Relaxed structures: NbOSe

In NbOSe, every Se atom was replaced by S or Te. Each began in the structure of NbOSe, and the atoms and the lattice relaxed within its symmetry.

NbOSe (Cmmm), unstable to distortion according to a learned potential, relaxed in PBEsol (VASP):
{"group": "Cmmm", "cell": {"a": 6.689, "b": 9.091, "c": 3.209}, "sites": [["Nb", "2a", 0, 0, 0], ["Nb", "2c", 0, 0.5, 0.5], ["O", "4g", 0.1889, 0.5, 0], ["Se", "4j", 0, 0.2175, 0.5]]}

NbOS (Cmmm), unstable to distortion according to a learned potential, relaxed in PBEsol (VASP):
{"group": "Cmmm", "cell": {"a": 6.706, "b": 8.549, "c": 3.171}, "sites": [["Nb", "2a", 0, 0, 0], ["Nb", "2c", 0, 0.5, 0.5], ["O", "4g", 0.1896, 0.5, 0], ["S", "4j", 0, 0.214, 0.5]]}

NbOTe (Cmmm), unstable to distortion according to a learned potential, relaxed in PBEsol (VASP):
{"group": "Cmmm", "cell": {"a": 6.7, "b": 9.974, "c": 3.266}, "sites": [["Nb", "2a", 0, 0, 0], ["Nb", "2c", 0, 0.5, 0.5], ["O", "4g", 0.1878, 0.5, 0], ["Te", "4j", 0, 0.2212, 0.5]]}

NbOTe (Cmmm), held on the lattice of NbOSe, relaxed in PBEsol (VASP):
{"group": "Cmmm", "cell": {"a": 6.689, "b": 9.091, "c": 3.209}, "sites": [["Nb", "2a", 0, 0, 0], ["Nb", "2c", 0, 0.5, 0.5], ["O", "4g", 0.1888, 0.5, 0], ["Te", "4j", 0, 0.2222, 0.5]]}
